Relaxed structures: P

Hydrostatic pressure was applied to P. The atoms and the lattice relaxed at each pressure.

P (Pm-3m), unstable to distortion according to a learned potential, relaxed in r2SCAN+D3(BJ) (our DFT code):
{"group": "Pm-3m", "cell": {"a": 2.416}, "sites": [["P", "1b", 0.5, 0.5, 0.5]]}

P (Pm-3m), unstable to distortion according to a learned potential, relaxed in LDA (Quantum ESPRESSO):
{"group": "Pm-3m", "cell": {"a": 2.413}, "sites": [["P", "1b", 0.5, 0.5, 0.5]]}

P (Pm-3m), unstable to distortion according to a learned potential, relaxed in HSE06+D3(BJ) (VASP):
{"group": "Pm-3m", "cell": {"a": 2.372}, "sites": [["P", "1b", 0.5, 0.5, 0.5]]}

P (Pm-3m), at 2.5 GPa, relaxed in r2SCAN+D3(BJ) (our DFT code):
{"group": "Pm-3m", "cell": {"a": 2.401}, "sites": [["P", "1b", 0.5, 0.5, 0.5]]}

P (Pm-3m), at 2.5 GPa, relaxed in rVV10 (VASP):
{"group": "Pm-3m", "cell": {"a": 2.459}, "sites": [["P", "1b", 0.5, 0.5, 0.5]]}

P (Pm-3m), at 2.5 GPa, relaxed in LDA (Quantum ESPRESSO):
{"group": "Pm-3m", "cell": {"a": 2.396}, "sites": [["P", "1b", 0.5, 0.5, 0.5]]}

P (Pm-3m), at 2.5 GPa, relaxed in HSE06+D3(BJ) (VASP):
{"group": "Pm-3m", "cell": {"a": 2.36}, "sites": [["P", "1b", 0.5, 0.5, 0.5]]}

P (Pm-3m), at 5 GPa, relaxed in r2SCAN+D3(BJ) (our DFT code):
{"group": "Pm-3m", "cell": {"a": 2.387}, "sites": [["P", "1b", 0.5, 0.5, 0.5]]}

P (Pm-3m), at 5 GPa, relaxed in rVV10 (VASP):
{"group": "Pm-3m", "cell": {"a": 2.442}, "sites": [["P", "1b", 0.5, 0.5, 0.5]]}

P (Pm-3m), at 5 GPa, relaxed in LDA (Quantum ESPRESSO):
{"group": "Pm-3m", "cell": {"a": 2.382}, "sites": [["P", "1b", 0.5, 0.5, 0.5]]}

P (Pm-3m), at 5 GPa, relaxed in HSE06+D3(BJ) (VASP):
{"group": "Pm-3m", "cell": {"a": 2.349}, "sites": [["P", "1b", 0.5, 0.5, 0.5]]}

P (Pm-3m), at 10 GPa, relaxed in r2SCAN+D3(BJ) (our DFT code):
{"group": "Pm-3m", "cell": {"a": 2.363}, "sites": [["P", "1b", 0.5, 0.5, 0.5]]}

P (Pm-3m), at 10 GPa, relaxed in rVV10 (VASP):
{"group": "Pm-3m", "cell": {"a": 2.409}, "sites": [["P", "1b", 0.5, 0.5, 0.5]]}

P (Pm-3m), at 10 GPa, relaxed in LDA (Quantum ESPRESSO):
{"group": "Pm-3m", "cell": {"a": 2.357}, "sites": [["P", "1b", 0.5, 0.5, 0.5]]}

P (Pm-3m), at 10 GPa, relaxed in HSE06+D3(BJ) (VASP):
{"group": "Pm-3m", "cell": {"a": 2.329}, "sites": [["P", "1b", 0.5, 0.5, 0.5]]}
